Computed properties of Zn2SbTe (P-6m2)

Zn2SbTe was derived from Cu2SbTe (P-6m2) by replacing Cu by Zn.

Method
The DFT code relaxed the cell in r2SCAN, with the DFT code's soft PAW datasets, plane waves to 500 eV, Gaussian smearing of 0.1 eV. A copy was also relaxed with the hybrid HSE06.

Computing times, on virtual CPUs of a shared Intel Xeon server
Method | k-points | One run
r2SCAN | 11×11×7 | 48 s on 1 CPU
r2SCAN+SOC | 11×11×7 | 2.9 min on 1 CPU
HSE06 | 9×9×6 | 2 min on 4 CPUs
One run is the wall time to compute the 4-atom cell from scratch, at fixed geometry with those k-points, plus any analysis of its bands, orbitals and charges, which differs between methods.

The cell's proportions changed by 48% as it relaxed. The plasma energy is the unscreened one, from the bands' slopes on the Fermi surface, which was sampled on a fine grid of its own, and not on the k-mesh. It is not the plasmon's energy, which is shifted by transitions between bands. Among metals that have been measured, Drude fits to optical data mostly come within 10% of such values for simple and noble metals. They are up to about 40% lower for transition metals and their compounds, and lower still for strongly correlated ones. The mean over directions is a root mean square, and can be far from the value in any one direction: here the values in the basal plane and along c differ by a factor of up to 1.6. The product ρλ of resistivity and mean free path follows from the Fermi surface alone, which was sampled on a fine grid of its own, and not on the k-mesh. It assumes one mean free path λ for all electrons, and gives neither ρ nor λ by itself. The smaller it is, the less resistivity a thin film's or wire's surfaces add. As a guide to real films it is rough: among metals that have been measured, fits to resistivity against thickness match it for some, and are larger for most, at times tenfold. The mean over directions is a harmonic one, and can be far from the value in any one direction: here the values in the basal plane and along c differ by a factor of up to 2.9. HSE06 tends to make a metal's bands too wide and its moments too large, so a GGA is often nearer to measurement.

Properties
Property | Method and value
Formation energy (eV/atom) | r2SCAN gives 0.005, HSE06 gives −0.030
Volume per atom (Å³) | r2SCAN gives 23.08, HSE06 gives 23.29
Drude plasma energy (mean over directions), in eV | r2SCAN gives 5.52
Resistivity times mean free path, ρλ (mean over directions), in 10⁻¹⁶ Ω m² | r2SCAN gives 15.7

It has no band gap in r2SCAN, and the states at the Fermi level are mainly Sb p and Te p. It has none in HSE06 either.

Stability
At 0 K, PBEsol in a DFT program finds an imaginary vibration in a supercell of 128 atoms, which may only come from too few k-points.

Structure
Hexagonal, P-6m2 (No. 187), with a = 3.898 Å, c = 7.018 Å
Zn 2g (0, 0, 0.256)
Sb 1c (1/3, 2/3, 0)
Te 1f (2/3, 1/3, 1/2)